Relaxed structures: MoSSe

In MoSSe, one Mo atom in 8 (next to 6 S) was replaced by V, Nb or Sb. All runs used one cell of 24 atoms, in which the atoms and the lattice relaxed.

V substituting for Mo (next to 6 S) in MoSSe (P-6m2), 1 in 8, relaxed in r2SCAN+D3(BJ):
{"group": "P-6m2", "cell": {"a": 6.481, "c": 12.486}, "sites": [["Mo", "1b", 0, 0, 0.5], ["Mo", "3j", 0.3331, 0.1665, 0], ["Mo", "3k", 0.5, 0, 0.5], ["S", "2g", 0, 0, 0.1217], ["S", "6n", 0.0064, 0.5032, 0.1194], ["Se", "2h", "1/3", "2/3", 0.3659], ["Se", "6n", 0.3335, 0.1667, 0.3658], ["V", "1c", "1/3", "2/3", 0]]}

V substituting for Mo (next to 6 S) in MoSSe (P-6m2), 1 in 8, relaxed in PBE+D3(BJ):
{"group": "P-6m2", "cell": {"a": 6.435, "c": 12.228}, "sites": [["Mo", "1b", 0, 0, 0.5], ["Mo", "3j", 0.3331, 0.1665, 0], ["Mo", "3k", 0.5, 0.0001, 0.5], ["S", "2g", 0, 0, 0.1252], ["S", "6n", 0.0065, 0.5033, 0.1228], ["Se", "2h", "1/3", "2/3", 0.3616], ["Se", "6n", 0.3335, 0.1668, 0.3614], ["V", "1c", "1/3", "2/3", 0]]}

Nb substituting for Mo (next to 6 S) in MoSSe (P-6m2), 1 in 8, relaxed in r2SCAN+D3(BJ):
{"group": "P-6m2", "cell": {"a": 6.523, "c": 12.509}, "sites": [["Mo", "1b", 0, 0, 0.5], ["Mo", "3j", 0.3345, 0.1673, 0], ["Mo", "3k", 0.5, 0.0001, 0.5], ["Nb", "1c", "1/3", "2/3", 0], ["S", "2g", 0, 0, 0.1204], ["S", "6n", 0.5026, 0.0051, 0.1225], ["Se", "2h", "1/3", "2/3", 0.3667], ["Se", "6n", 0.3334, 0.1667, 0.3667]]}

Nb substituting for Mo (next to 6 S) in MoSSe (P-6m2), 1 in 8, relaxed in PBE+D3(BJ):
{"group": "P-6m2", "cell": {"a": 6.475, "c": 12.257}, "sites": [["Mo", "1b", 0, 0, 0.5], ["Mo", "3j", 0.3347, 0.1673, 0], ["Mo", "3k", 0.5, 0.0001, 0.5], ["Nb", "1c", "1/3", "2/3", 0], ["S", "2g", 0, 0, 0.1238], ["S", "6n", 0.5026, 0.0051, 0.126], ["Se", "2h", "1/3", "2/3", 0.3625], ["Se", "6n", 0.3334, 0.1667, 0.3624]]}

Sb substituting for Mo (next to 6 S) in MoSSe (P-6m2), 1 in 8, spin-polarized, relaxed in r2SCAN+D3(BJ):
{"group": "P-6m2", "cell": {"a": 6.64, "c": 12.496}, "sites": [["Mo", "1b", 0, 0, 0.5], ["Mo", "3j", 0.3395, 0.1697, 0], ["Mo", "3k", 0.5, 0.0001, 0.5], ["S", "2g", 0, 0, 0.1186], ["S", "6n", 0.5095, 0.019, 0.1236], ["Sb", "1c", "1/3", "2/3", 0], ["Se", "2h", "1/3", "2/3", 0.3681], ["Se", "6n", 0.3333, 0.1666, 0.3681]]}

Sb substituting for Mo (next to 6 S) in MoSSe (P-6m2), 1 in 8, spin-polarized, relaxed in PBE+D3(BJ):
{"group": "P-6m2", "cell": {"a": 6.601, "c": 12.214}, "sites": [["Mo", "1b", 0, 0, 0.5], ["Mo", "3j", 0.3388, 0.1694, 0], ["Mo", "3k", 0.0001, 0.5, 0.5], ["S", "2g", 0, 0, 0.1223], ["S", "6n", 0.5105, 0.021, 0.1277], ["Sb", "1c", "1/3", "2/3", 0], ["Se", "2h", "1/3", "2/3", 0.3636], ["Se", "6n", 0.3332, 0.1666, 0.3637]]}
